Relaxed structures: MnFeNi2

In MnFeNi2, every Ni atom was replaced by Co or Pt. Each began in the structure of MnFeNi2, and the atoms and the lattice relaxed within its symmetry.

MnFePt2 (P4/mmm), held on the lattice of MnFeNi2, spin-polarized, relaxed in PBEsol (Quantum ESPRESSO):
{"group": "P4/mmm", "cell": {"a": 3.487, "c": 3.531}, "sites": [["Fe", "1a", 0, 0, 0], ["Mn", "1c", 0.5, 0.5, 0], ["Pt", "2e", 0, 0.5, 0.5]]}
